Relaxed structures: SrNi2Si

Films of SrNi2Si with (100) faces were cut to different thicknesses. Each has the bulk's composition, and bare surfaces. The in-plane lattice was held at the bulk's, and all atoms relaxed.

SrNi2Si (Pmmn), relaxed in r2SCAN+rVV10:
{"group": "Pmmn", "origin": 2, "cell": {"a": 3.982, "b": 6.449, "c": 5.646}, "sites": [["Ni", "4e", 0.25, 0.0637, 0.6023], ["Si", "2b", 0.25, 0.75, 0.4014], ["Sr", "2a", 0.25, 0.25, 0.1183]]}

The (100) surface of SrNi2Si (Pmmn), 4.0 Å film, relaxed in r2SCAN:
8
Lattice="6.4755 0 0 0 5.6776 0 0 0 14.9849" pbc="T T F"
Sr 3.238 0.693 6.333
Ni 2.032 3.466 6.534
Ni 4.443 3.466 6.534
Si 0 2.503 6.634
Si 3.238 3.175 8.351
Ni 1.206 2.212 8.451
Ni 5.27 2.212 8.451
Sr 0 4.984 8.652

The (100) surface of SrNi2Si (Pmmn), 4.0 Å film, relaxed in PBEsol:
8
Lattice="6.4434 0 0 0 5.6254 0 0 0 14.9849" pbc="T T F"
Sr 3.222 0.704 6.365
Ni 2.021 3.463 6.547
Ni 4.422 3.463 6.547
Si 0 2.481 6.616
Ni 1.2 2.163 8.438
Ni 5.243 2.163 8.438
Si 3.222 3.144 8.368
Sr 0 4.921 8.62

The (100) surface of SrNi2Si (Pmmn), 4.0 Å film, relaxed in r2SCAN+rVV10:
8
Lattice="6.4508 0 0 0 5.6445 0 0 0 14.9849" pbc="T T F"
Sr 3.225 0.695 6.332
Ni 2.021 3.452 6.534
Ni 4.43 3.452 6.534
Si 0 2.467 6.631
Si 3.225 3.177 8.354
Ni 1.204 2.192 8.451
Ni 5.246 2.192 8.451
Sr 0 4.95 8.653

The (100) surface of SrNi2Si (Pmmn), 6.0 Å film, relaxed in r2SCAN:
12
Lattice="6.4755 0 0 0 5.6776 0 0 0 16.9699" pbc="T T F"
Sr 3.238 0.702 6.192
Si 0 2.453 6.611
Ni 2.055 3.393 6.583
Ni 4.421 3.393 6.583
Ni 1.221 2.159 8.485
Ni 5.254 2.159 8.485
Si 3.238 3.263 8.485
Sr 0 5.059 8.485
Si 0 2.453 10.359
Ni 2.055 3.393 10.387
Ni 4.421 3.393 10.387
Sr 3.238 0.702 10.777

The (100) surface of SrNi2Si (Pmmn), 6.0 Å film, relaxed in PBEsol:
12
Lattice="6.4434 0 0 0 5.6254 0 0 0 16.9699" pbc="T T F"
Sr 3.222 0.697 6.25
Si 0 2.418 6.61
Ni 2.04 3.372 6.585
Ni 4.404 3.372 6.585
Ni 1.222 2.121 8.485
Ni 5.221 2.121 8.485
Si 3.222 3.27 8.485
Sr 0 4.995 8.485
Si 0 2.418 10.36
Ni 2.04 3.372 10.385
Ni 4.404 3.372 10.385
Sr 3.222 0.697 10.72

The (100) surface of SrNi2Si (Pmmn), 6.0 Å film, relaxed in r2SCAN+rVV10:
12
Lattice="6.4508 0 0 0 5.6445 0 0 0 16.9699" pbc="T T F"
Sr 3.225 0.698 6.193
Si 0 2.424 6.608
Ni 2.044 3.379 6.585
Ni 4.406 3.379 6.585
Ni 1.22 2.143 8.485
Ni 5.231 2.143 8.485
Si 3.225 3.265 8.485
Sr 0 5.025 8.485
Si 0 2.424 10.362
Ni 2.044 3.379 10.385
Ni 4.406 3.379 10.385
Sr 3.225 0.698 10.777

The (100) surface of SrNi2Si (Pmmn), 7.9 Å film, relaxed in r2SCAN:
16
Lattice="6.4755 0 0 0 5.6776 0 0 0 18.9548" pbc="T T F"
Sr 3.238 0.807 6.166
Si 0 2.511 6.603
Ni 2.045 3.48 6.602
Ni 4.43 3.48 6.602
Sr 0 5.086 8.395
Ni 1.214 2.252 8.506
Ni 5.261 2.252 8.506
Si 3.238 3.392 8.509
Si 0 2.285 10.446
Ni 2.023 3.426 10.448
Ni 4.452 3.426 10.448
Sr 3.238 0.591 10.56
Ni 1.192 2.197 12.353
Ni 5.283 2.197 12.353
Si 3.238 3.167 12.351
Sr 0 4.871 12.788

The (100) surface of SrNi2Si (Pmmn), 7.9 Å film, relaxed in PBEsol:
16
Lattice="6.4434 0 0 0 5.6254 0 0 0 18.9548" pbc="T T F"
Sr 3.222 0.806 6.241
Si 0 2.49 6.605
Ni 2.032 3.468 6.607
Ni 4.411 3.468 6.607
Sr 0 5.026 8.405
Ni 1.214 2.217 8.506
Ni 5.229 2.217 8.506
Si 3.222 3.379 8.513
Si 0 2.246 10.441
Ni 2.007 3.408 10.449
Ni 4.436 3.408 10.449
Sr 3.222 0.599 10.55
Ni 1.19 2.157 12.348
Ni 5.254 2.157 12.348
Si 3.222 3.135 12.35
Sr 0 4.819 12.713

The (100) surface of SrNi2Si (Pmmn), 7.9 Å film, relaxed in r2SCAN+rVV10:
16
Lattice="6.4508 0 0 0 5.6445 0 0 0 18.9548" pbc="T T F"
Sr 3.225 0.799 6.17
Si 0 2.483 6.602
Ni 2.036 3.464 6.604
Ni 4.415 3.464 6.604
Sr 0 5.052 8.4
Ni 1.213 2.233 8.507
Ni 5.238 2.233 8.507
Si 3.225 3.383 8.51
Si 0 2.261 10.445
Ni 2.013 3.412 10.447
Ni 4.438 3.412 10.447
Sr 3.225 0.592 10.555
Ni 1.19 2.181 12.351
Ni 5.261 2.181 12.351
Si 3.225 3.162 12.353
Sr 0 4.846 12.785
